Computed properties of Na5LiO6 (Cm)

Na5LiO6 was modelled from LiO (C2/m) by replacing 83.3% of the Li by Na in an ordered pattern.

The geometry is from r2SCAN (our DFT code, 500 eV cutoff) under symmetry constraints. Single-point runs followed with the hybrid HSE06 (our DFT code). Values from PBEsol (our DFT code) follow a separate relaxation.

Computing times, on virtual CPUs of a shared AMD EPYC server
Method | k-points | One run
r2SCAN (our DFT code) | 7×7×7 | 2.3 min on 1 CPU
PBEsol (our DFT code) | 7×7×7 | 69 s on 1 CPU
r2SCAN+D3(BJ) (our DFT code) | 7×7×7 | 75 s on 1 CPU
HISS (our DFT code) | 4×4×4 | 67 s on 2 CPUs
HSE06 (our DFT code) | 4×4×4 | 61 s on 2 CPUs
One run is the wall time to compute the 12-atom cell from scratch, at fixed geometry with those k-points, plus any analysis of its bands, orbitals and charges, which differs between methods.

{"space_group": "Cm (No. 8)", "abc_angstrom": [6.25, 12.221, 4.33], "angles": [90, 115.28, 90], "sites": [["Na", "4b", 0.4528, 0.3467, 0.7784], ["Na", "2a", 0.3765, 0, 0.6745], ["Na", "4b", 0.4451, 0.178, 0.287], ["Li", "2a", 0.8652, 0, 0.2773], ["O", "4b", 0.0673, 0.1365, 0.3393], ["O", "2a", 0.5604, 0, 0.2772], ["O", "4b", 0.2623, 0.1852, 0.6575], ["O", "2a", 0.7427, 0, 0.6469]]}

Li has 4 O at 1.91 to 2.05 Å.

At 0 K, r2SCAN finds it unstable, with imaginary vibration at the zone centre (down to 37i cm⁻¹).

Property | r2SCAN | HSE06 | PBEsol
Band gap (eV) | 2.87 | 4.30 | 2.21
Formation energy (eV/atom) | −1.201 | n/a | −1.103
Volume per atom (Å³) | 12.46 | n/a | 12.70
Harmonic-mean electron mass (m_e) | 1.051 | n/a | 0.992
Long-wavelength refractive index | 1.54 | n/a | 1.59

In r2SCAN the gap is indirect; the valence edge is mainly O p. Local-orbital PBEsol+D3 in the program SIESTA has no result, as its relaxation didn't settle in 14 steps.